Relaxed structures: NiSi

The amount of Co in NiSi was varied, by putting it in place of one Si atom in cells of 32, 16 and 8 atoms. In each cell the atoms and the lattice relaxed.

NiSi (Pmmn), relaxed in LDA (VASP):
{"group": "Pmmn", "origin": 2, "cell": {"a": 2.973, "b": 3.227, "c": 4.636}, "sites": [["Ni", "2a", 0.25, 0.25, 0.8433], ["Si", "2a", 0.25, 0.25, 0.3411]]}

Co substituting for Si in NiSi (Pmmn), 6.25% Co, spin-polarized, relaxed in PBEsol (our DFT code):
{"group": "Fmm2", "cell": {"a": 11.612, "b": 13.084, "c": 9.427}, "sites": [["Co", "4a", 0, 0, 0.3131], ["Ni", "4a", 0, 0, 0.0542], ["Ni", "4a", 0, 0, 0.5764], ["Ni", "8b", 0.25, 0.25, 0.0834], ["Ni", "8c", 0, 0.2498, 0.5803], ["Ni", "8d", 0.2494, 0, 0.5792], ["Ni", "16e", 0.1278, 0.13, 0.4253], ["Ni", "16e", 0.1289, 0.1252, 0.9205], ["Si", "4a", 0, 0, 0.8215], ["Si", "8b", 0.25, 0.25, 0.3285], ["Si", "8c", 0, 0.2497, 0.8316], ["Si", "8d", 0.2386, 0, 0.3312], ["Si", "16e", 0.1151, 0.118, 0.1737], ["Si", "16e", 0.127, 0.1247, 0.6721]]}

Co substituting for Si in NiSi (Pmmn), 12.5% Co, spin-polarized, relaxed in PBEsol (our DFT code):
16
Lattice="5.8994 0 0.0241 2.97 -3.1542 4.7756 -2.97 -3.1542 -4.7756" pbc="T T T"
Ni 3.116 -3.151 -4.175
Ni -0.174 -3.151 -3.962
Co 3.19 -3.151 -1.755
Si -0.252 -3.151 -1.565
Ni 4.421 -4.93 -0.662
Ni 1.439 -4.564 -0.743
Ni 1.439 -1.737 -0.743
Ni 4.421 -1.372 -0.662
Ni 3.055 -3.151 0.801
Ni 5.725 -3.151 0.808
Si 4.514 -4.959 1.709
Si 1.382 -4.65 1.659
Si 1.382 -1.652 1.659
Si 4.514 -1.343 1.709
Si 3.065 -3.151 3.091
Si 5.766 -3.151 3.226

Co substituting for Si in NiSi (Pmmn), 12.5% Co, spin-polarized, relaxed in HSE06 (our DFT code):
16
Lattice="6.0773 0 0.0029 3.0423 -3.0851 4.7949 -3.0423 -3.0851 -4.7949" pbc="T T T"
Ni 3.128 -3.082 -4.158
Ni -0.097 -3.082 -4.006
Co 3.195 -3.082 -1.724
Si -0.173 -3.082 -1.588
Ni 1.451 -4.566 -0.75
Ni 1.451 -1.597 -0.75
Ni 4.585 -4.782 -0.717
Ni 4.585 -1.382 -0.717
Ni 5.948 -3.082 0.783
Ni 3.118 -3.082 0.862
Si 1.448 -4.579 1.64
Si 1.448 -1.584 1.64
Si 4.618 -4.788 1.688
Si 4.618 -1.375 1.688
Si 3.108 -3.082 3.125
Si 5.986 -3.082 3.212

Co substituting for Si in NiSi (Pmmn), 12.5% Co, spin-polarized, relaxed in HISS (our DFT code):
16
Lattice="6.0433 0 0.0029 3.0252 -3.0628 4.7791 -3.0252 -3.0628 -4.7791" pbc="T T T"
Ni 3.107 -3.06 -4.136
Ni -0.096 -3.06 -3.995
Co 3.169 -3.06 -1.71
Si -0.164 -3.06 -1.583
Ni 4.567 -4.747 -0.717
Ni 1.435 -4.548 -0.747
Ni 1.435 -1.571 -0.747
Ni 4.567 -1.372 -0.717
Ni 5.918 -3.06 0.778
Ni 3.099 -3.06 0.864
Si 1.446 -4.542 1.631
Si 1.446 -1.577 1.631
Si 4.589 -4.751 1.68
Si 4.589 -1.368 1.68
Si 3.086 -3.06 3.114
Si 5.956 -3.06 3.202

Co substituting for Si in NiSi (Pmmn), 25% Co, relaxed in PBEsol (our DFT code):
8
Lattice="-2.5325 3.4815 0 -2.5325 -3.4815 0 2.5325 0 4.8646" pbc="T T T"
Ni 0 0 0.631
Ni -2.533 0 0.768
Si -1.266 -1.741 1.733
Si -1.266 1.741 1.733
Co 0 0 2.986
Si -2.533 0 3.255
Ni -1.266 -1.741 4.176
Ni -1.266 1.741 4.176

Co substituting for Si in NiSi (Pmmn), 25% Co, relaxed in LDA (VASP):
8
Lattice="-2.5145 3.4571 0 -2.5145 -3.4571 0 2.5145 0 4.8302" pbc="T T T"
Ni 0 0 0.63
Ni -2.514 0 0.756
Si -1.257 -1.729 1.717
Si -1.257 1.729 1.717
Co 0 0 2.968
Si -2.514 0 3.239
Ni -1.257 -1.729 4.147
Ni -1.257 1.729 4.147

Co substituting for Si in NiSi (Pmmn), 25% Co, relaxed in HSE06 (our DFT code):
8
Lattice="-2.5667 3.4803 0 -2.5667 -3.4803 0 2.5667 0 4.82" pbc="T T T"
Ni 0 0 0.65
Ni -2.567 0 0.79
Si -1.283 -1.74 1.701
Si -1.283 1.74 1.701
Co 0 0 2.985
Si -2.567 0 3.237
Ni -1.283 -1.74 4.108
Ni -1.283 1.74 4.108

Co substituting for Si in NiSi (Pmmn), 25% Co, relaxed in HISS (our DFT code):
8
Lattice="-2.6058 3.4254 0 -2.6058 -3.4254 0 2.6058 0 4.7865" pbc="T T T"
Ni 0 0 0.671
Ni -2.606 0 0.8
Si -1.303 -1.713 1.674
Si -1.303 1.713 1.674
Co 0 0 3.016
Si -2.606 0 3.216
Ni -1.303 -1.713 4.047
Ni -1.303 1.713 4.047
